Relaxed structures: La4Au3Ag

In La4Au3Ag, one Ag atom in 4 was replaced by Zn or Cd. All runs used one cell of 32 atoms, in which the atoms and the lattice relaxed.

Zn substituting for Ag in La4Au3Ag (Pm), 1 in 4, relaxed in r2SCAN:
32
Lattice="0 9.7438 0 5.9656 4.8719 -7.6536 -5.9553 4.8719 -7.6494" pbc="T T T"
Au -1.217 12.179 -13.592
Au -1.217 17.053 -13.592
La 1.726 12.172 -12.546
La 1.726 17.06 -12.546
La -1.254 9.744 -11.536
La -1.242 14.616 -11.543
Ag 1.732 9.744 -10.366
Ag 1.742 14.616 -10.371
Au 0.076 7.304 -9.796
Au 0.076 12.183 -9.796
La -2.912 7.332 -8.647
La 3.047 7.31 -8.64
La -2.912 12.156 -8.647
La 3.047 12.177 -8.64
La -0.005 9.744 -7.658
La 5.937 9.744 -7.662
La -0.022 14.616 -7.667
La 5.935 14.616 -7.686
Au -3.043 4.872 -6.6
Au 2.933 4.872 -6.608
Au -3.037 9.744 -6.578
Au 2.918 9.744 -6.571
Au -1.226 7.31 -5.945
Au -1.226 12.178 -5.945
La 1.722 7.276 -4.886
La 1.722 12.211 -4.886
La -1.24 4.872 -3.892
La -1.234 9.744 -3.895
Zn 1.713 4.872 -2.697
Ag 1.725 9.744 -2.717
Au 0.089 2.486 -2.152
Au 0.089 7.257 -2.152

Zn substituting for Ag in La4Au3Ag (Pm), 1 in 4, relaxed in PBEsol:
32
Lattice="0 9.5784 0 5.9487 4.7892 -7.4914 -5.9213 4.7892 -7.4739" pbc="T T T"
La 0.025 14.368 -14.954
Au -1.218 11.972 -13.288
Au -1.218 16.763 -13.288
La 1.713 11.968 -12.287
La 1.713 16.767 -12.287
La -1.243 14.368 -11.253
La -1.259 9.578 -11.249
Ag 1.717 9.578 -10.149
Ag 1.73 14.368 -10.149
Au 0.098 7.181 -9.577
Au 0.098 11.976 -9.577
La -2.87 7.206 -8.484
La 3.062 7.188 -8.481
La -2.87 11.951 -8.484
La 3.062 11.969 -8.481
La 0.017 4.789 -7.476
La 0.029 9.578 -7.471
Au -2.993 4.789 -6.454
Au 2.956 4.789 -6.461
Au -2.988 9.578 -6.436
Au 2.944 9.578 -6.427
Au -1.237 7.187 -5.811
Au -1.237 11.97 -5.811
La 1.701 7.156 -4.794
La 1.701 12 -4.794
La -1.262 4.789 -3.778
La -1.249 9.578 -3.777
Ag 1.704 9.578 -2.666
Zn 1.685 4.789 -2.648
Au 0.102 2.445 -2.105
Au 0.102 7.134 -2.105
La -0.006 9.578 -0.013

Zn substituting for Ag in La4Au3Ag (Pm), 1 in 4, relaxed in HSE06:
32
Lattice="0 9.8817 0 5.9316 4.9408 -7.682 -5.9126 4.9408 -7.671" pbc="T T T"
Au -1.226 12.352 -13.655
Au -1.226 17.293 -13.655
La 1.726 12.343 -12.586
La 1.726 17.302 -12.586
La -1.217 9.882 -11.582
La -1.217 14.823 -11.583
Ag 1.721 9.882 -10.38
Ag 1.727 14.823 -10.388
Au 0.093 7.408 -9.849
Au 0.093 12.355 -9.849
La -2.904 7.429 -8.663
La 3.02 7.412 -8.667
La -2.904 12.335 -8.663
La 3.02 12.351 -8.667
La -0.013 9.882 -7.688
La 5.889 9.882 -7.687
La -0.023 14.823 -7.695
La 5.892 14.823 -7.715
Au -2.992 4.941 -6.591
Au 2.943 4.941 -6.601
Au -2.991 9.882 -6.578
Au 2.924 9.882 -6.574
Au -1.239 7.413 -5.982
Au -1.239 12.351 -5.982
La 1.722 7.386 -4.907
La 1.722 12.377 -4.907
La -1.22 4.941 -3.914
La -1.213 9.882 -3.921
Zn 1.701 4.941 -2.681
Ag 1.702 9.882 -2.709
Au 0.104 2.522 -2.182
Au 0.104 7.36 -2.182

Cd substituting for Ag in La4Au3Ag (Pm), 1 in 4, relaxed in r2SCAN:
32
Lattice="0 9.7867 0 5.987 4.8933 -7.6688 -5.9619 4.8933 -7.6529" pbc="T T T"
Au -1.206 12.239 -13.609
Au -1.206 17.121 -13.609
La 1.743 12.242 -12.558
La 1.743 17.118 -12.558
La -1.156 9.787 -11.592
La -1.224 14.68 -11.557
Ag 1.762 9.787 -10.363
Ag 1.753 14.68 -10.373
Au 0.093 7.329 -9.801
Au 0.093 12.244 -9.801
La 3.063 7.334 -8.654
La 3.063 12.24 -8.654
La -2.896 7.296 -8.628
La -2.896 12.278 -8.628
La -0.007 4.893 -7.655
La -0.032 9.787 -7.694
La 5.939 14.68 -7.703
La 5.934 9.787 -7.648
Au -3.061 4.893 -6.573
Au 2.938 4.893 -6.591
Au -3.052 9.787 -6.606
Au 2.917 9.787 -6.616
Au -1.229 7.342 -5.944
Au -1.229 12.232 -5.944
La 1.728 7.368 -4.932
La 1.728 12.206 -4.932
La -1.27 4.893 -3.898
La -1.245 9.787 -3.908
Cd 1.779 4.893 -2.703
Ag 1.725 9.787 -2.73
Au 0.075 2.458 -2.156
Au 0.075 7.329 -2.156

Cd substituting for Ag in La4Au3Ag (Pm), 1 in 4, relaxed in PBEsol:
32
Lattice="0 9.6242 0 5.9698 4.8121 -7.4988 -5.9337 4.8121 -7.4746" pbc="T T T"
Au -1.216 12.035 -13.296
Au -1.216 16.838 -13.296
La 1.724 12.042 -12.29
La 1.724 16.83 -12.29
La -1.163 9.624 -11.294
La -1.232 14.436 -11.265
Ag 1.748 9.624 -10.134
Ag 1.735 14.436 -10.144
Au 0.113 7.208 -9.574
Au 0.113 12.04 -9.574
La -2.857 7.173 -8.464
La 3.077 7.208 -8.487
La 3.077 12.041 -8.487
La -2.857 12.076 -8.464
La 0.025 4.812 -7.457
La 0 9.624 -7.498
La 5.945 9.624 -7.467
La 5.948 14.436 -7.51
Au -3.006 9.624 -6.463
Au 2.947 9.624 -6.474
Au -3.016 4.812 -6.418
Au 2.957 4.812 -6.43
Au -1.247 7.22 -5.804
Au -1.247 12.029 -5.804
La 1.702 7.255 -4.838
La 1.702 11.993 -4.838
La -1.289 4.812 -3.773
La -1.264 9.624 -3.788
Cd 1.758 4.812 -2.667
Ag 1.702 9.624 -2.675
Au 0.086 2.416 -2.107
Au 0.086 7.208 -2.107

Cd substituting for Ag in La4Au3Ag (Pm), 1 in 4, relaxed in HSE06:
32
Lattice="0 9.9239 0 5.9542 4.962 -7.696 -5.9166 4.962 -7.6703" pbc="T T T"
Au -1.21 12.409 -13.666
Au -1.21 17.363 -13.666
La 1.749 12.411 -12.593
La 1.749 17.361 -12.593
La -1.125 9.924 -11.631
La -1.195 14.886 -11.597
Ag 1.754 9.924 -10.372
Ag 1.741 14.886 -10.387
Au 0.111 7.434 -9.851
Au 0.111 12.414 -9.851
La 3.034 7.437 -8.678
La 3.034 12.411 -8.678
La -2.892 7.396 -8.644
La -2.892 12.452 -8.644
La -0.037 9.924 -7.721
La 5.889 9.924 -7.675
La -0.012 14.886 -7.686
La 5.895 14.886 -7.734
Au -3.007 4.962 -6.567
Au 2.948 4.962 -6.59
Au -3 9.924 -6.599
Au 2.926 9.924 -6.609
Au -1.238 7.443 -5.978
Au -1.238 12.405 -5.978
La 1.732 7.464 -4.943
La 1.732 12.384 -4.943
La -1.243 4.962 -3.918
La -1.219 9.924 -3.932
Cd 1.769 4.962 -2.687
Ag 1.703 9.924 -2.724
Au 0.091 2.493 -2.185
Au 0.091 7.431 -2.185
